Crystal record: Sr4Hf2ZrTiO12 (P4/m)

This crystal was derived from Sr2HfTiO6 (I4/m; itself made from SrTiO3 by substitution) by rearranging the Ti and Hf atoms into a pattern of space group P4/mbm, then replacing 50% of the Ti by Zr in an ordered pattern.

We optimised the atoms and lattice with plane-wave PBEsol in VASP, keeping the symmetry. We then ran the hybrid HSE06 (VASP) and PBEsol+U (Quantum ESPRESSO; U = 2 eV on Ti 3d with atomic projectors) on the result.

Computing times, on virtual CPUs of a shared server
Method | k-points | One run
PBEsol (VASP) | 4×4×3 | not given
PBEsol+U (Quantum ESPRESSO) | 4×4×3 | 9.4 min on 2 CPUs
r2SCAN (Quantum ESPRESSO) | 4×4×3 | 4.5 min on 16 CPUs
HSE06 (VASP) | 2×2×2 | not given
One run is the wall time to compute the 20-atom cell from scratch, at fixed geometry with those k-points, plus any analysis of its bands, orbitals and charges, which differs between methods.

In PBEsol+U, the conduction edge lies off the points of symmetry and was only roughly located, which at times puts the electron mass 10% or more off.

The crystal is tetragonal (P4/m). Its primitive cell in POSCAR format:
Sr4Hf2ZrTiO12
1.0
5.6615 0 0
0 5.6615 0
0 0 8.1778
O Zr Hf Sr Ti
12 1 2 4 1
Direct
0.2103 0.7074 0.5
0.6846 0.1977 0
0.8023 0.6973 0
0.2926 0.2229 0.5
0.6948 0.7897 0.5
0.1851 0.3154 0
0.3027 0.8149 0
0.7771 0.3052 0.5
0.9937 0.0063 0.7504
0.4937 0.5063 0.2564
0.9937 0.0063 0.2496
0.4937 0.5063 0.7436
0.9937 0.0063 0.5
0.4937 0.5063 0
0.9937 0.0063 0
0.9937 0.5063 0.2552
0.4937 0.0063 0.7448
0.4937 0.0063 0.2552
0.9937 0.5063 0.7448
0.4937 0.5063 0.5

Property | Method and value
Band gap (eV) | PBEsol gives 2.78, HSE06 gives 4.36, PBEsol+U gives 2.94
Formation energy (eV/atom) | PBEsol gives −3.416
Volume per atom (Å³) | PBEsol gives 13.11
Harmonic-mean electron mass (m_e) | PBEsol+U gives 0.765

In PBEsol the gap is nearly direct in this ordered cell; the valence edge is mainly O p; the conduction edge is mainly Ti d and Zr d.

At 0 K, PBEsol finds it unstable, with imaginary vibration at the zone centre (down to 63i cm⁻¹).